Relaxed structures: IrPt

One point defect at a time was put into IrPt: Ir vacancy; Pt vacancy. The perfect cell has 32 atoms. Its lattice was held, and the atoms relaxed.

A neutral Ir vacancy in IrPt (P4/nmm), 32-atom cell, relaxed in r2SCAN:
{"group": "I4mm", "cell": {"a": 7.755, "c": 15.708}, "sites": [["Ir", "2a", 0, 0, 0.433], ["Ir", "4b", 0, 0.5, 0.4314], ["Ir", "8c", 0.2499, 0.2499, 0.9334], ["Ir", "8d", 0, 0.2427, 0.8208], ["Ir", "8d", 0, 0.2511, 0.3165], ["Pt", "2a", 0, 0, 0.1895], ["Pt", "2a", 0, 0, 0.6933], ["Pt", "4b", 0, 0.5, 0.1922], ["Pt", "8c", 0.2496, 0.2496, 0.1909], ["Pt", "8d", 0, 0.2448, 0.0543], ["Pt", "8d", 0, 0.253, 0.5601]]}

A neutral Ir vacancy in IrPt (P4/nmm), 32-atom cell, relaxed in PBEsol:
{"group": "I4mm", "cell": {"a": 7.724, "c": 15.614}, "sites": [["Ir", "2a", 0, 0, 0.4334], ["Ir", "4b", 0, 0.5, 0.432], ["Ir", "8c", 0.2498, 0.2498, 0.9337], ["Ir", "8d", 0, 0.2434, 0.8202], ["Ir", "8d", 0, 0.2508, 0.3163], ["Pt", "2a", 0, 0, 0.1892], ["Pt", "2a", 0, 0, 0.6927], ["Pt", "4b", 0, 0.5, 0.1921], ["Pt", "8c", 0.2496, 0.2496, 0.1906], ["Pt", "8d", 0, 0.2451, 0.0549], ["Pt", "8d", 0, 0.2529, 0.5602]]}

A neutral Pt vacancy in IrPt (P4/nmm), 32-atom cell, relaxed in r2SCAN:
{"group": "I4mm", "cell": {"a": 7.755, "c": 15.708}, "sites": [["Ir", "2a", 0, 0, 0.4329], ["Ir", "2a", 0, 0, 0.9323], ["Ir", "4b", 0, 0.5, 0.4321], ["Ir", "8c", 0.2492, 0.2492, 0.9326], ["Ir", "8d", 0, 0.246, 0.3165], ["Ir", "8d", 0, 0.2505, 0.8157], ["Pt", "2a", 0, 0, 0.6905], ["Pt", "4b", 0, 0.5, 0.1913], ["Pt", "8c", 0.2418, 0.2418, 0.1917], ["Pt", "8d", 0, 0.2459, 0.0608], ["Pt", "8d", 0, 0.2521, 0.5593]]}

A neutral Pt vacancy in IrPt (P4/nmm), 32-atom cell, relaxed in PBEsol:
{"group": "I4mm", "cell": {"a": 7.724, "c": 15.614}, "sites": [["Ir", "2a", 0, 0, 0.4332], ["Ir", "2a", 0, 0, 0.9328], ["Ir", "4b", 0, 0.5, 0.4323], ["Ir", "8c", 0.2493, 0.2493, 0.9329], ["Ir", "8d", 0, 0.2463, 0.3162], ["Ir", "8d", 0, 0.2505, 0.8155], ["Pt", "2a", 0, 0, 0.6903], ["Pt", "4b", 0, 0.5, 0.1911], ["Pt", "8c", 0.2423, 0.2423, 0.1914], ["Pt", "8d", 0, 0.2462, 0.0609], ["Pt", "8d", 0, 0.2519, 0.5595]]}
